Tetragonal BaFe2C2 from first principles

The starting structure is a calculated one, made by putting other elements into a structure from the Materials Project or the Crystallography Open Database and relaxing it with the learned potential PET-OMat.

r2SCAN: meta-GGA DFT (our DFT code), gave the structure
HSE06: hybrid DFT (our DFT code), relaxed for itself
PBEsol: plane-wave DFT (our DFT code), relaxed for itself

Computing times, on virtual CPUs of a shared AMD EPYC server
Method | k-points | One run
r2SCAN (our DFT code) | 11×11×11 | 46 s on 1 CPU
r2SCAN (VASP) | 11×11×11 | not given
PBEsol (our DFT code) | 11×11×11 | 68 s on 1 CPU
revTPSS (VASP) | 11×11×11 | not given
HSE06 (our DFT code) | 9×9×9 | 31 s on 4 CPUs
MN12-SX (VASP) | 10×10×10 | not given
PBEsol+DMFT (w2dynamics) | 14×14×14 | not given
One run is the wall time to compute the 5-atom cell from scratch, at fixed geometry with those k-points, plus any analysis of its bands, orbitals and charges, which differs between methods. MN12-SX (VASP) takes its exact exchange from every second k-point along each axis. DMFT's k-points and times are for primitive cells, which can have fewer atoms, and one run covers its bands and all the iterations of its loop.

The properties listed below are for a state with no moment on Fe. The formation energy's elemental references include diamond-cubic C. HSE06 tends to make a metal's bands too wide and its moments too large, so a GGA is often nearer to measurement. The density of states is a broadened average over interpolated bands, and can be 20% or more from the value at the Fermi level itself.

Property | Method and value
Formation energy (eV/atom) | r2SCAN gives 0.060, HSE06 gives 0.523, PBEsol gives −0.145
Volume per atom (Å³) | r2SCAN gives 13.79, HSE06 gives 13.64, PBEsol gives 13.46
Bulk modulus (GPa) | HSE06 gives 134, PBEsol gives 131
Density of states at E_F (states/eV per atom) | r2SCAN gives 0.64, HSE06 gives 0.22, PBEsol gives 0.66
Shear modulus (GPa) | HSE06 gives 80, PBEsol gives 70
Debye temperature from elasticity (K) | HSE06 gives 479, PBEsol gives 450

It has no band gap in r2SCAN, and the states at the Fermi level are mainly Fe d. It has none in HSE06 or MN12-SX either. LDA in the program GPAW has no result, as it didn't converge within the allowed steps. Dynamical mean-field theory (PBEsol+DMFT in w2dynamics; U = 6.6 eV and J = 0.82 eV on Fe d) describes the paramagnet at 600 K. Such results depend on U and J. The paramagnet is a Fermi liquid. It has a mass enhancement of 1.3 and no large unscreened d moment.

At 0 K, r2SCAN finds no imaginary vibration at the zone centre. In r2SCAN it is unstable against its elements.

The crystal is tetragonal (I4/mmm). Its primitive cell in fractional coordinates:
a, b, c = 3.503, 3.503, 6.141 Å; α, β, γ = 106.57°, 73.43°, 90°
C 0.316 0.684 0.368
C 0.684 0.316 0.632
Fe 0.75 0.75 0.5
Fe 0.25 0.25 0.5
Ba 0 0 0